Relaxed structures: MgCu2SiO4

Hydrostatic pressure was applied to MgCu2SiO4. The atoms and the lattice relaxed at each pressure.

MgCu2SiO4 (P-3m1), at 2 GPa, relaxed in PBE (VASP):
{"group": "P-3m1", "cell": {"a": 2.936, "c": 11.632}, "sites": [["Cu", "2d", "1/3", "2/3", 0.2523], ["Mg", "1b", 0, 0, 0.5], ["O", "2d", "1/3", "2/3", 0.0759], ["O", "2d", "1/3", "2/3", 0.4043], ["Si", "1a", 0, 0, 0]]}

MgCu2SiO4 (P-3m1), at 4 GPa, relaxed in PBE (VASP):
{"group": "P-3m1", "cell": {"a": 2.917, "c": 11.605}, "sites": [["Cu", "2d", "1/3", "2/3", 0.2521], ["Mg", "1b", 0, 0, 0.5], ["O", "2d", "1/3", "2/3", 0.076], ["O", "2d", "1/3", "2/3", 0.4042], ["Si", "1a", 0, 0, 0]]}
